Mg2Hg6SeSTe6 (R3m)

Mg2Hg6SeSTe6 was built from CdHg3SeTe3 (R3m; itself made from CdHg3Te4 by substitution) by replacing 50% of the Se by S in an ordered pattern, then replacing Cd by Mg.

The geometry is from PBEsol (VASP, 450 eV cutoff) under symmetry constraints. Values from the machine-learned potential PET-OMat-S follow a separate relaxation.

Computing times, on virtual CPUs of a shared server
Method | k-points | One run
PBEsol (VASP) | 3×3×3 | 5.7 min on 1 CPU
PET-OMat-S | n/a | under 1 s on 1 CPU
One run is the wall time to compute the 16-atom cell from scratch, at fixed geometry with those k-points, plus any analysis of its bands, orbitals and charges, which differs between methods.

Spin-orbit coupling is left out of the properties listed below, though the crystal holds Hg and Te. The formation energy's elemental references include the S8 molecule.

The crystal is trigonal (R3m). Its primitive cell in extended XYZ format, in Å:
16
Lattice="4.4796 -7.759 0 4.4796 7.759 0 0 5.1727 7.3898" pbc="T T T"
S 4.48 2.586 0.839
Se 4.48 -2.586 4.529
Mg 4.48 -2.586 7.086
Mg 4.48 2.586 3.29
Te 6.609 1.357 4.658
Te 2.152 -1.243 0.96
Te 2.35 1.357 4.658
Te 6.807 -1.243 0.96
Te 4.48 5.045 4.658
Te 4.48 -5.274 0.96
Hg 6.701 6.476 3.797
Hg 2.288 3.852 0.116
Hg 2.258 6.476 3.797
Hg 6.672 3.852 0.116
Hg 4.48 10.324 3.797
Hg 4.48 0.055 0.116

At 0 K, PET-OMat-S finds no imaginary vibration at the zone centre.

Method | Band gap (eV) | Formation energy (eV/atom) | Volume per atom (Å³) | Bulk modulus (GPa)
PBEsol | 0.02 | −0.324 | 32.11 | n/a
PET-OMat-S | n/a | −0.347 | 33.97 | 34

The PBEsol gap is so narrow that the bands may be crossed or inverted.